Computed properties of Mg3ZnCd2Se3Te3 (Cm)

Mg3ZnCd2Se3Te3 was modelled from MgCdSeTe (R3m) by replacing 33.3% of the Cd by Zn in an ordered pattern.

VASP relaxed the cell in PBEsol, with PBE PAW potentials (Mg, Zn, Se, Cd, Te), a 450 eV cutoff, Gaussian smearing of 0.02 eV. A copy was also relaxed with the hybrid HSE06 (VASP) and the machine-learned potential PET-MAD-S 1.6.

Computing times, on virtual CPUs of a shared Intel Xeon server
Method | k-points | One run
PBEsol (VASP) | 4×4×4 | not given
r2SCAN (GPAW) | 4×4×4 | 4.9 min on 8 CPUs
MS-B86bl (VASP) | 4×4×4 | not given
DD-r2SCANH (VASP) | 2×2×2 | not given
HSE06 (VASP) | 2×2×2 | not given
PET-MAD-S 1.6 | n/a | under 1 s on 1 CPU
One run is the wall time to compute the 12-atom cell from scratch, at fixed geometry with those k-points, plus any analysis of its bands, orbitals and charges, which differs between methods. One run of DD-r2SCANH (VASP) leaves out the run for its permittivity. Semilocal runs correct the energies, forces and stresses of HSE06 (VASP) for a coarse k-mesh, and a single run's time leaves them out.

Spin-orbit coupling is left out of the properties listed below, though the crystal holds Te. The HSE06 k-mesh is coarse, which can put its gap about 0.05 eV off.

{"space_group": "Cm (No. 8)", "abc_angstrom": [7.557, 13.099, 7.509], "angles": [90, 109.52, 90], "sites": [["Mg", "4b", 0.1657, 0.1643, 0.9987], ["Mg", "2a", 0.6657, 0, 0.9998], ["Se", "2a", 0.2968, 0, 0.8868], ["Se", "4b", 0.3017, 0.3323, 0.9098], ["Zn", "2a", 0.1805, 0, 0.5395], ["Cd", "4b", 0.1794, 0.3327, 0.5365], ["Te", "4b", 0.2909, 0.1579, 0.3941], ["Te", "2a", 0.8147, 0, 0.3959]]}

Method | Band gap (eV) | Formation energy (eV/atom) | Volume per atom (Å³) | Bulk modulus (GPa)
PBEsol | 1.13 | −0.757 | 29.19 | 45
HSE06 | 2.02 | −0.959 | 29.76 | n/a
PET-MAD-S 1.6 | n/a | −0.983 | 29.67 | 44

In PBEsol the gap is direct in this ordered cell; the valence edge is mainly Te p; the conduction edge is mainly Te s, Se s and Mg s. The hybrid DD-r2SCANH in the program VASP disagrees on the band gap, giving 2.55 eV.

At 0 K, PBEsol finds no imaginary vibration at the zone centre.